Computed properties of RbK2AgCr2O8 (P-3m1)

RbK2AgCr2O8 was modelled from K3NaCr2O8 (P-3m1) by replacing Na by Ag, then replacing 33.3% of the K by Rb in an ordered pattern.

The geometry is from PBE (VASP, 520 eV cutoff) under symmetry constraints. Single-point runs followed with the hybrid HSE06 (VASP) and PBE+U (GPAW; U = 3.7 eV on Cr 3d). Values from the machine-learned potential MACE-MPA-0 follow a separate relaxation.

Computing times, on virtual CPUs of a shared server
Method | k-points | One run
PBE (VASP) | 5×5×3 | not given
PBE+U (GPAW) | 5×5×3 | 3.9 min on 2 CPUs
r2SCAN (Quantum ESPRESSO) | 5×5×3 | not given
HSE06 (VASP) | 3×3×2 | not given
MACE-MPA-0 | n/a | under 1 s on 1 CPU
One run is the wall time to compute the 14-atom cell from scratch, at fixed geometry with those k-points, plus any analysis of its bands, orbitals and charges, which differs between methods.

The properties listed below are for a state with no moment on Cr.

The crystal is trigonal (P-3m1). Its primitive cell in extended XYZ format, in Å:
14
Lattice="0 5.1866 2.9945 0 -5.1866 2.9945 7.7419 0 0" pbc="T T T"
O 6.237 0.946 1.638
O 6.237 3.296 2.994
O 6.237 0.946 4.351
O 1.505 -3.296 2.994
O 1.505 -0.946 4.351
O 1.505 -0.946 1.638
O 3.726 -1.729 2.994
O 4.016 1.729 2.994
Ag 0 0 0
Rb 3.871 0 0
K 1.331 1.729 2.994
K 6.411 -1.729 2.994
Cr 5.656 1.729 2.994
Cr 2.085 -1.729 2.994

Rb has 6 O at 3.03 Å; Cr has 4 O at 1.64 to 1.67 Å; Ag has 6 O at 2.42 Å.

Property | Method and value
Band gap (eV) | PBE gives 2.30, HSE06 gives 3.61, PBE+U gives 2.58
Formation energy (eV/atom) | PBE gives −1.815
Volume per atom (Å³) | PBE gives 17.18, MACE-MPA-0 gives 17.57

In PBE the gap is nearly direct; the valence edge is mainly Ag d and O p; the conduction edge is mainly Cr d.

At 0 K, PBE finds no imaginary vibration at the zone centre, though MACE-MPA-0 finds it unstable against strain. Its PBE energy of mixing from K3AgCr2O8 and Rb3AgCr2O8 in the P-3m1 structure is −5 meV/atom.